NiV2Ge2 (C2/m)

This crystal was modelled from NiTi2Ge2 (C2/m) by replacing Ti by V.

How was it computed?
We optimised the atoms and lattice with plane-wave r2SCAN in VASP, keeping the symmetry. For comparison we relaxed it with PBEsol (GPAW) and the machine-learned potential SevenNet-l3i5.

Computing times, on virtual CPUs of a shared Intel Xeon server
Method | k-points | One run
r2SCAN (VASP) | 9×9×4 | not given
r2SCAN (GPAW) | 9×9×4 | 14 min on 8 CPUs
PBEsol (GPAW) | 9×9×4 | 4.4 min on 8 CPUs
SevenNet-l3i5 | n/a | under 1 s on 1 CPU
One run is the wall time to compute the 10-atom cell from scratch, at fixed geometry with those k-points, plus any analysis of its bands, orbitals and charges, which differs between methods.

The properties listed below are for a state with no moment on Ni. The density of states is a broadened average over interpolated bands, and can be 20% or more from the value at the Fermi level itself. A review of the runs doubts the density of states, as the average over energy may be far from the value at the Fermi level itself, and can even change the other way.

Where are the atoms?
The crystal is monoclinic (C2/m). Its primitive cell in POSCAR format:
NiV2Ge2
1.0
4.5028 -1.9407 0.1198
4.5028 1.9407 0.1198
-3.7046 0 7.6762
V Ni Ge
4 2 4
Direct
0.9893 0.9893 0.1528
0.0107 0.0107 0.8472
0.154 0.154 0.5878
0.846 0.846 0.4122
0.2928 0.2928 0.1703
0.7072 0.7072 0.8297
0.3435 0.3435 0.9199
0.6565 0.6565 0.0801
0.4477 0.4477 0.6203
0.5523 0.5523 0.3797

What is known of its stability?
At 0 K, SevenNet-l3i5 finds no imaginary vibration in a supercell of 80 atoms.

What does the calculation predict?
Property | r2SCAN | PBEsol | SevenNet-l3i5
Formation energy (eV/atom) | −0.214 | −0.267 | −0.227
Volume per atom (Å³) | 13.59 | 13.46 | 13.73
Bulk modulus (GPa) | n/a | n/a | 148
Density of states at E_F (states/eV per atom) | 0.66 | 0.75 | n/a

It has no band gap in r2SCAN, and the states at the Fermi level are mainly V d.